Relaxed structures: AlGaN2

In AlGaN2, a fraction x of the Ga atoms was replaced by In. Every composition used one cell of 16 atoms with 4 of these sites, and the atoms and the lattice relaxed.

AlGaN2 (Cm), relaxed in r2SCAN (VASP):
{"group": "Cm", "cell": {"a": 5.449, "b": 3.146, "c": 10.184, "beta": 90.0}, "sites": [["Al", "2a", 0.1668, 0.5, 0.7542], ["Al", "2a", 0.3333, 0, 0.9973], ["Ga", "2a", 0.1667, 0.5, 0.247], ["Ga", "2a", 0.3331, 0, 0.5035], ["N", "2a", 0.1665, 0.5, 0.5684], ["N", "2a", 0.1666, 0.5, 0.0537], ["N", "2a", 0.3334, 0, 0.3111], ["N", "2a", 0.3335, 0, 0.8114]]}

AlGaN2 (started in Cm), relaxed in PBEsol (VASP) (doubtful: it relaxed to a cell whose proportions differ from the given one's by over 8%):
{"group": "P3m1", "cell": {"a": 3.147, "c": 10.182}, "sites": [["Al", "1a", 0, 0, 0.0022], ["Al", "1b", "1/3", "2/3", 0.246], ["Ga", "1a", 0, 0, 0.4969], ["Ga", "1b", "1/3", "2/3", 0.7528], ["N", "1a", 0, 0, 0.1886], ["N", "1a", 0, 0, 0.6891], ["N", "1b", "1/3", "2/3", 0.4325], ["N", "1b", "1/3", "2/3", 0.9455]]}

Al4InGa3N8 (Cm), relaxed in r2SCAN (VASP):
{"group": "Cm", "cell": {"a": 21.428, "b": 3.185, "c": 5.53, "beta": 104.95}, "sites": [["Al", "2a", 0.0007, 0.5, 0.8337], ["Al", "2a", 0.0024, 0, 0.3365], ["Al", "2a", 0.1202, 0.5, 0.2835], ["Al", "2a", 0.1208, 0, 0.791], ["Ga", "2a", 0.247, 0.5, 0.0809], ["Ga", "2a", 0.3786, 0, 0.0493], ["Ga", "2a", 0.3803, 0.5, 0.5424], ["In", "2a", 0.2498, 0, 0.5833], ["N", "2a", 0.0919, 0.5, 0.9245], ["N", "2a", 0.0938, 0, 0.4284], ["N", "2a", 0.2099, 0.5, 0.3562], ["N", "2a", 0.2126, 0, 0.8979], ["N", "2a", 0.3441, 0.5, 0.1777], ["N", "2a", 0.353, 0, 0.6864], ["N", "2a", 0.4741, 0, 0.1431], ["N", "2a", 0.4747, 0.5, 0.6389]]}

Al4InGa3N8 (Cm), relaxed in PBEsol (VASP) (doubtful: it relaxed to a cell whose proportions differ from the given one's by over 8%):
{"group": "Cm", "cell": {"a": 21.412, "b": 3.185, "c": 5.532, "beta": 104.96}, "sites": [["Al", "2a", 0.3791, 0.5, 0.5493], ["Al", "2a", 0.3798, 0, 0.0431], ["Al", "2a", 0.4978, 0.5, 0.3317], ["Al", "2a", 0.4996, 0, 0.8325], ["Ga", "2a", 0.12, 0, 0.7821], ["Ga", "2a", 0.1216, 0.5, 0.2924], ["Ga", "2a", 0.2527, 0, 0.5867], ["In", "2a", 0.2501, 0.5, 0.084], ["N", "2a", 0.0257, 0, 0.6897], ["N", "2a", 0.0263, 0.5, 0.1951], ["N", "2a", 0.147, 0.5, 0.9804], ["N", "2a", 0.1558, 0, 0.4893], ["N", "2a", 0.287, 0.5, 0.4728], ["N", "2a", 0.2896, 0, 0.9356], ["N", "2a", 0.4061, 0.5, 0.2408], ["N", "2a", 0.4081, 0, 0.7407]]}

Al2InGaN4 (Cm), relaxed in r2SCAN (VASP):
{"group": "Cm", "cell": {"a": 21.727, "b": 3.225, "c": 5.608, "beta": 104.77}, "sites": [["Al", "2a", 0.0029, 0, 0.6747], ["Al", "2a", 0.006, 0.5, 0.1713], ["Al", "2a", 0.1196, 0, 0.4561], ["Al", "2a", 0.122, 0.5, 0.9532], ["Ga", "2a", 0.2438, 0, 0.9055], ["Ga", "2a", 0.3795, 0, 0.7168], ["In", "2a", 0.248, 0.5, 0.4177], ["In", "2a", 0.3787, 0.5, 0.2033], ["N", "2a", 0.093, 0, 0.7638], ["N", "2a", 0.0955, 0.5, 0.2591], ["N", "2a", 0.208, 0, 0.5598], ["N", "2a", 0.2125, 0.5, 0.0289], ["N", "2a", 0.3374, 0, 0.9802], ["N", "2a", 0.3504, 0.5, 0.5345], ["N", "2a", 0.4747, 0, 0.8133], ["N", "2a", 0.4817, 0.5, 0.3154]]}

Al2InGaN4 (Cm), relaxed in PBEsol (VASP) (doubtful: it relaxed to a cell whose proportions differ from the given one's by over 8%):
{"group": "Cm", "cell": {"a": 21.7, "b": 3.225, "c": 5.61, "beta": 104.79}, "sites": [["Al", "2a", 0.0025, 0, 0.6744], ["Al", "2a", 0.0057, 0.5, 0.1706], ["Al", "2a", 0.1195, 0, 0.4559], ["Al", "2a", 0.1221, 0.5, 0.9532], ["Ga", "2a", 0.2442, 0, 0.9059], ["Ga", "2a", 0.3793, 0, 0.7167], ["In", "2a", 0.248, 0.5, 0.4173], ["In", "2a", 0.3786, 0.5, 0.2039], ["N", "2a", 0.093, 0, 0.7638], ["N", "2a", 0.0956, 0.5, 0.2589], ["N", "2a", 0.2084, 0, 0.5606], ["N", "2a", 0.213, 0.5, 0.029], ["N", "2a", 0.3376, 0, 0.9805], ["N", "2a", 0.3504, 0.5, 0.5349], ["N", "2a", 0.4743, 0, 0.8128], ["N", "2a", 0.4815, 0.5, 0.3151]]}

Al4In3GaN8 (Cm), relaxed in r2SCAN (VASP):
{"group": "Cm", "cell": {"a": 22.119, "b": 3.27, "c": 5.679, "beta": 104.86}, "sites": [["Al", "2a", 0.0039, 0, 0.3345], ["Al", "2a", 0.0054, 0.5, 0.8408], ["Al", "2a", 0.1176, 0, 0.785], ["Al", "2a", 0.1193, 0.5, 0.2844], ["Ga", "2a", 0.3817, 0, 0.0478], ["In", "2a", 0.2456, 0, 0.5821], ["In", "2a", 0.2475, 0.5, 0.077], ["In", "2a", 0.382, 0.5, 0.5501], ["N", "2a", 0.0924, 0, 0.4228], ["N", "2a", 0.0929, 0.5, 0.9287], ["N", "2a", 0.2048, 0, 0.8733], ["N", "2a", 0.2067, 0.5, 0.3702], ["N", "2a", 0.346, 0, 0.7022], ["N", "2a", 0.3499, 0.5, 0.1641], ["N", "2a", 0.4754, 0, 0.1413], ["N", "2a", 0.4827, 0.5, 0.6492]]}

Al4In3GaN8 (Cm), relaxed in PBEsol (VASP) (doubtful: it relaxed to a cell whose proportions differ from the given one's by over 8%):
{"group": "Cm", "cell": {"a": 22.089, "b": 3.269, "c": 5.679, "beta": 104.88}, "sites": [["Al", "2a", 0.0036, 0, 0.3343], ["Al", "2a", 0.005, 0.5, 0.8408], ["Al", "2a", 0.1175, 0, 0.7851], ["Al", "2a", 0.1193, 0.5, 0.2846], ["Ga", "2a", 0.3815, 0, 0.0472], ["In", "2a", 0.2458, 0, 0.5825], ["In", "2a", 0.2478, 0.5, 0.0773], ["In", "2a", 0.3818, 0.5, 0.5491], ["N", "2a", 0.0924, 0, 0.4232], ["N", "2a", 0.0929, 0.5, 0.929], ["N", "2a", 0.2052, 0, 0.8739], ["N", "2a", 0.2072, 0.5, 0.3707], ["N", "2a", 0.3461, 0, 0.7021], ["N", "2a", 0.35, 0.5, 0.1635], ["N", "2a", 0.4751, 0, 0.1412], ["N", "2a", 0.4825, 0.5, 0.6491]]}

AlInN2 (Cm), relaxed in r2SCAN (VASP):
{"group": "Cm", "cell": {"a": 5.743, "b": 3.316, "c": 10.872, "beta": 90.01}, "sites": [["Al", "2a", 0.167, 0.5, 0.9846], ["Al", "2a", 0.3333, 0, 0.7619], ["In", "2a", 0.1664, 0.5, 0.5125], ["In", "2a", 0.3332, 0, 0.2359], ["N", "2a", 0.1666, 0.5, 0.3148], ["N", "2a", 0.1667, 0.5, 0.8121], ["N", "2a", 0.3331, 0, 0.5905], ["N", "2a", 0.3337, 0, 0.0341]]}

AlInN2 (Cm), relaxed in PBEsol (VASP) (doubtful: it relaxed to a cell whose proportions differ from the given one's by over 8%):
{"group": "Cm", "cell": {"a": 5.742, "b": 3.315, "c": 10.853, "beta": 90.0}, "sites": [["Al", "2a", 0.1666, 0.5, 0.9854], ["Al", "2a", 0.3333, 0, 0.7621], ["In", "2a", 0.1666, 0.5, 0.5121], ["In", "2a", 0.3334, 0, 0.2361], ["N", "2a", 0.1667, 0.5, 0.8119], ["N", "2a", 0.1668, 0.5, 0.3146], ["N", "2a", 0.3333, 0, 0.5897], ["N", "2a", 0.3333, 0, 0.0345]]}
